Relaxed structures: Ca2Ru2O7

In Ca2Ru2O7, one Ru atom in 8 was replaced by In or Pb. All runs used one cell of 44 atoms, in which the atoms and the lattice relaxed.

In substituting for Ru in Ca2Ru2O7 (I41/amd), 1 in 8, relaxed in r2SCAN (VASP):
{"group": "P2/m", "cell": {"a": 7.252, "b": 7.228, "c": 10.253, "beta": 90.08}, "sites": [["Ca", "1b", 0, 0.5, 0], ["Ca", "1c", 0, 0, 0.5], ["Ca", "1e", 0.5, 0.5, 0], ["Ca", "1g", 0.5, 0, 0.5], ["Ca", "4o", 0.2563, 0.2508, 0.7489], ["In", "1d", 0.5, 0, 0], ["O", "2m", 0.2313, 0, 0.9148], ["O", "2m", 0.2492, 0, 0.6216], ["O", "2m", 0.2571, 0, 0.3119], ["O", "2n", 0.2389, 0.5, 0.186], ["O", "2n", 0.2445, 0.5, 0.8743], ["O", "2n", 0.251, 0.5, 0.5701], ["O", "4o", 0.06, 0.3073, 0.3764], ["O", "4o", 0.0739, 0.1927, 0.1181], ["O", "4o", 0.4385, 0.3077, 0.3786], ["O", "4o", 0.4502, 0.2168, 0.135], ["Ru", "1a", 0, 0, 0], ["Ru", "1f", 0, 0.5, 0.5], ["Ru", "1h", 0.5, 0.5, 0.5], ["Ru", "4o", 0.2497, 0.2513, 0.2519]]}

In substituting for Ru in Ca2Ru2O7 (I41/amd), 1 in 8, relaxed in PBEsol (VASP):
{"group": "P2/m", "cell": {"a": 7.223, "b": 7.196, "c": 10.211, "beta": 90.13}, "sites": [["Ca", "1b", 0, 0.5, 0], ["Ca", "1c", 0, 0, 0.5], ["Ca", "1e", 0.5, 0.5, 0], ["Ca", "1g", 0.5, 0, 0.5], ["Ca", "4o", 0.2591, 0.2502, 0.749], ["In", "1d", 0.5, 0, 0], ["O", "2m", 0.2316, 0, 0.9118], ["O", "2m", 0.2493, 0, 0.621], ["O", "2m", 0.2583, 0, 0.3118], ["O", "2n", 0.2382, 0.5, 0.1865], ["O", "2n", 0.2436, 0.5, 0.8741], ["O", "2n", 0.2513, 0.5, 0.5695], ["O", "4o", 0.0598, 0.3071, 0.3766], ["O", "4o", 0.0763, 0.1917, 0.1171], ["O", "4o", 0.4389, 0.307, 0.3785], ["O", "4o", 0.4518, 0.2188, 0.1349], ["Ru", "1a", 0, 0, 0], ["Ru", "1f", 0, 0.5, 0.5], ["Ru", "1h", 0.5, 0.5, 0.5], ["Ru", "4o", 0.2496, 0.2514, 0.2519]]}

Pb substituting for Ru in Ca2Ru2O7 (I41/amd), 1 in 8, relaxed in r2SCAN (VASP):
{"group": "P2/m", "cell": {"a": 7.288, "b": 7.221, "c": 10.281, "beta": 90.8}, "sites": [["Ca", "1b", 0, 0.5, 0], ["Ca", "1c", 0, 0, 0.5], ["Ca", "1e", 0.5, 0.5, 0], ["Ca", "1g", 0.5, 0, 0.5], ["Ca", "4o", 0.2582, 0.2512, 0.7468], ["O", "2m", 0.2311, 0, 0.9074], ["O", "2m", 0.2514, 0, 0.6193], ["O", "2m", 0.2585, 0, 0.3111], ["O", "2n", 0.2353, 0.5, 0.1896], ["O", "2n", 0.2408, 0.5, 0.8741], ["O", "2n", 0.2521, 0.5, 0.5677], ["O", "4o", 0.0559, 0.3054, 0.3766], ["O", "4o", 0.0785, 0.1898, 0.1162], ["O", "4o", 0.4363, 0.3068, 0.3791], ["O", "4o", 0.4517, 0.2218, 0.1356], ["Pb", "1d", 0.5, 0, 0], ["Ru", "1a", 0, 0, 0], ["Ru", "1f", 0, 0.5, 0.5], ["Ru", "1h", 0.5, 0.5, 0.5], ["Ru", "4o", 0.2463, 0.2522, 0.2538]]}

Pb substituting for Ru in Ca2Ru2O7 (I41/amd), 1 in 8, relaxed in PBEsol (VASP):
{"group": "P2/m", "cell": {"a": 7.258, "b": 7.191, "c": 10.24, "beta": 90.81}, "sites": [["Ca", "1b", 0, 0.5, 0], ["Ca", "1c", 0, 0, 0.5], ["Ca", "1e", 0.5, 0.5, 0], ["Ca", "1g", 0.5, 0, 0.5], ["Ca", "4o", 0.2594, 0.2512, 0.7466], ["O", "2m", 0.2302, 0, 0.9052], ["O", "2m", 0.2515, 0, 0.6189], ["O", "2m", 0.2595, 0, 0.3109], ["O", "2n", 0.2347, 0.5, 0.1898], ["O", "2n", 0.2403, 0.5, 0.874], ["O", "2n", 0.2521, 0.5, 0.5676], ["O", "4o", 0.0558, 0.3051, 0.3768], ["O", "4o", 0.0802, 0.1897, 0.1155], ["O", "4o", 0.4366, 0.3066, 0.3791], ["O", "4o", 0.4531, 0.2238, 0.1361], ["Pb", "1d", 0.5, 0, 0], ["Ru", "1a", 0, 0, 0], ["Ru", "1f", 0, 0.5, 0.5], ["Ru", "1h", 0.5, 0.5, 0.5], ["Ru", "4o", 0.2464, 0.2522, 0.2538]]}
